Relaxed structures: Ag8SF6

In Ag8SF6, every Ag atom was replaced by Li, Na, Cu or Au. Each began in the structure of Ag8SF6, and the atoms and the lattice relaxed within its symmetry.

Ag8SF6 (R-3), relaxed in r2SCAN+D4:
{"group": "R-3", "cell": {"a": 9.108, "c": 9.84}, "sites": [["Ag", "6c", 0, 0, 0.3517], ["Ag", "18f", 0.0201, 0.2241, 0.1449], ["F", "18f", 0.0227, 0.2588, 0.6169], ["S", "3a", 0, 0, 0]]}

Ag8SF6 (R-3), relaxed in HSE06:
{"group": "R-3", "cell": {"a": 9.39, "c": 9.835}, "sites": [["Ag", "6c", 0, 0, 0.3485], ["Ag", "18f", 0.033, 0.2325, 0.1388], ["F", "18f", 0.0155, 0.2505, 0.6166], ["S", "3a", 0, 0, 0]]}

Ag8SF6 (R-3), relaxed in B3LYP+SOC:
{"group": "R-3", "cell": {"a": 9.508, "c": 10.034}, "sites": [["Ag", "6c", 0, 0, 0.3489], ["Ag", "18f", 0.0354, 0.2357, 0.1395], ["F", "18f", 0.0169, 0.2505, 0.6169], ["S", "3a", 0, 0, 0]]}

Li8SF6 (R-3), relaxed in r2SCAN:
{"group": "R-3", "cell": {"a": 8.241, "c": 8.046}, "sites": [["F", "18f", 0.02, 0.2288, 0.6352], ["Li", "6c", 0, 0, 0.3037], ["Li", "18f", 0.0185, 0.4167, 0.768], ["S", "3a", 0, 0, 0]]}

Li8SF6 (R-3), relaxed in r2SCAN+D4:
{"group": "R-3", "cell": {"a": 8.221, "c": 8.013}, "sites": [["F", "18f", 0.0201, 0.2289, 0.6356], ["Li", "6c", 0, 0, 0.304], ["Li", "18f", 0.0191, 0.4172, 0.7686], ["S", "3a", 0, 0, 0]]}

Li8SF6 (R-3), relaxed in HSE06:
{"group": "R-3", "cell": {"a": 8.259, "c": 8.092}, "sites": [["F", "18f", 0.0211, 0.2294, 0.6348], ["Li", "6c", 0, 0, 0.303], ["Li", "18f", 0.0174, 0.4153, 0.7665], ["S", "3a", 0, 0, 0]]}

Li8SF6 (R-3), relaxed in B3LYP+SOC:
{"group": "R-3", "cell": {"a": 8.279, "c": 8.158}, "sites": [["F", "18f", 0.0203, 0.2287, 0.6334], ["Li", "6c", 0, 0, 0.302], ["Li", "18f", 0.0144, 0.413, 0.7642], ["S", "3a", 0, 0, 0]]}

Na8SF6 (R-3), relaxed in r2SCAN:
{"group": "R-3", "cell": {"a": 9.581, "c": 8.779}, "sites": [["F", "18f", 0.0167, 0.2329, 0.6542], ["Na", "6c", 0, 0, 0.3109], ["Na", "18f", 0.0401, 0.448, 0.7904], ["S", "3a", 0, 0, 0]]}

Na8SF6 (R-3), relaxed in PBEsol:
{"group": "R-3", "cell": {"a": 9.616, "c": 8.866}, "sites": [["F", "18f", 0.0179, 0.2331, 0.6523], ["Na", "6c", 0, 0, 0.3096], ["Na", "18f", 0.0393, 0.4451, 0.7883], ["S", "3a", 0, 0, 0]]}

Na8SF6 (R-3), relaxed in r2SCAN+D4:
{"group": "R-3", "cell": {"a": 9.562, "c": 8.744}, "sites": [["F", "18f", 0.0165, 0.2329, 0.6549], ["Na", "6c", 0, 0, 0.3113], ["Na", "18f", 0.0406, 0.4489, 0.7911], ["S", "3a", 0, 0, 0]]}

Na8SF6 (R-3), relaxed in HSE06:
{"group": "R-3", "cell": {"a": 9.633, "c": 8.964}, "sites": [["F", "18f", 0.0191, 0.2332, 0.649], ["Na", "6c", 0, 0, 0.3082], ["Na", "18f", 0.0374, 0.441, 0.7854], ["S", "3a", 0, 0, 0]]}

Na8SF6 (R-3), relaxed in B3LYP+SOC:
{"group": "R-3", "cell": {"a": 9.657, "c": 9.07}, "sites": [["F", "18f", 0.0189, 0.2327, 0.6461], ["Na", "6c", 0, 0, 0.3069], ["Na", "18f", 0.0345, 0.4372, 0.7821], ["S", "3a", 0, 0, 0]]}

Cu8SF6 (R-3), relaxed in r2SCAN (doubtful: two programs disagree under PBEsol):
{"group": "R-3", "cell": {"a": 7.807, "c": 10.326}, "sites": [["Cu", "6c", 0, 0, 0.3159], ["Cu", "18f", 0.0277, 0.8031, 0.1405], ["F", "18f", 0.0083, 0.7648, 0.6001], ["S", "3a", 0, 0, 0]]}

Cu8SF6 (R-3), relaxed in PBEsol (doubtful: two programs disagree under PBEsol):
{"group": "R-3", "cell": {"a": 7.638, "c": 10.599}, "sites": [["Cu", "6c", 0, 0, 0.3121], ["Cu", "18f", 0.0256, 0.8018, 0.14], ["F", "18f", 0.0081, 0.7662, 0.5993], ["S", "3a", 0, 0, 0]]}

Cu8SF6 (R-3), relaxed in r2SCAN+D4:
{"group": "R-3", "cell": {"a": 7.774, "c": 10.213}, "sites": [["Cu", "6c", 0, 0, 0.3115], ["Cu", "18f", 0.0231, 0.7956, 0.1382], ["F", "18f", 0.0101, 0.7667, 0.6017], ["S", "3a", 0, 0, 0]]}

Cu8SF6 (R-3), relaxed in B3LYP+SOC (doubtful: it relaxed to a cell whose proportions differ from the given one's by over 8%):
{"group": "R-3", "cell": {"a": 8.501, "c": 9.886}, "sites": [["Cu", "6c", 0, 0, 0.3534], ["Cu", "18f", 0.0765, 0.2239, 0.1488], ["F", "18f", 0.0074, 0.7618, 0.4032], ["S", "3a", 0, 0, 0]]}

Au8SF6 (R-3), relaxed in r2SCAN (doubtful: two programs disagree under PBEsol):
{"group": "R-3", "cell": {"a": 9.261, "c": 9.839}, "sites": [["Au", "6c", 0, 0, 0.3521], ["Au", "18f", 0.0094, 0.2045, 0.1444], ["F", "18f", 0.0112, 0.2647, 0.5999], ["S", "3a", 0, 0, 0]]}

Au8SF6 (R-3), relaxed in PBEsol (doubtful: two programs disagree under PBEsol):
{"group": "R-3", "cell": {"a": 9.197, "c": 9.742}, "sites": [["Au", "6c", 0, 0, 0.3528], ["Au", "18f", 0.0047, 0.202, 0.1448], ["F", "18f", 0.0149, 0.2681, 0.6], ["S", "3a", 0, 0, 0]]}

Au8SF6 (R-3), relaxed in r2SCAN+D4:
{"group": "R-3", "cell": {"a": 9.221, "c": 9.802}, "sites": [["Au", "6c", 0, 0, 0.3526], ["Au", "18f", 0.0089, 0.2047, 0.1445], ["F", "18f", 0.0121, 0.2646, 0.6005], ["S", "3a", 0, 0, 0]]}

Au8SF6 (R-3), relaxed in HSE06:
{"group": "R-3", "cell": {"a": 9.543, "c": 9.831}, "sites": [["Au", "6c", 0, 0, 0.3513], ["Au", "18f", 0.0365, 0.2103, 0.1396], ["F", "18f", 0.0093, 0.7515, 0.4098], ["S", "3a", 0, 0, 0]]}

Au8SF6 (R-3), relaxed in B3LYP+SOC:
{"group": "R-3", "cell": {"a": 9.718, "c": 10.027}, "sites": [["Au", "6c", 0, 0, 0.3525], ["Au", "18f", 0.0408, 0.2108, 0.1422], ["F", "18f", 0.0112, 0.7517, 0.4112], ["S", "3a", 0, 0, 0]]}

Na8SF6 (R-3), held on the lattice of Ag8SF6, relaxed in r2SCAN:
{"group": "R-3", "cell": {"a": 9.148, "c": 9.886}, "sites": [["F", "18f", 0.0072, 0.2222, 0.6308], ["Na", "6c", 0, 0, 0.2894], ["Na", "18f", 0.012, 0.4097, 0.7672], ["S", "3a", 0, 0, 0]]}

Na8SF6 (R-3), held on the lattice of Ag8SF6, relaxed in PBEsol:
{"group": "R-3", "cell": {"a": 8.949, "c": 10.068}, "sites": [["F", "18f", 0.0042, 0.7908, 0.3755], ["Na", "6c", 0, 0, 0.2734], ["Na", "18f", 0.0098, 0.6083, 0.2427], ["S", "3a", 0, 0, 0]]}

Na8SF6 (R-3), held on the lattice of Ag8SF6, relaxed in r2SCAN+D4:
{"group": "R-3", "cell": {"a": 9.107, "c": 9.842}, "sites": [["F", "18f", 0.0074, 0.2227, 0.6317], ["Na", "6c", 0, 0, 0.2893], ["Na", "18f", 0.0136, 0.4112, 0.7684], ["S", "3a", 0, 0, 0]]}

Na8SF6 (R-3), held on the lattice of Ag8SF6, relaxed in HSE06:
{"group": "R-3", "cell": {"a": 9.438, "c": 9.751}, "sites": [["F", "18f", 0.0159, 0.2298, 0.6355], ["Na", "6c", 0, 0, 0.2997], ["Na", "18f", 0.0239, 0.4207, 0.7725], ["S", "3a", 0, 0, 0]]}

Na8SF6 (R-3), held on the lattice of Ag8SF6, relaxed in B3LYP+SOC:
{"group": "R-3", "cell": {"a": 9.529, "c": 10.0}, "sites": [["F", "18f", 0.0141, 0.2276, 0.6308], ["Na", "6c", 0, 0, 0.2991], ["Na", "18f", 0.0167, 0.4138, 0.7663], ["S", "3a", 0, 0, 0]]}
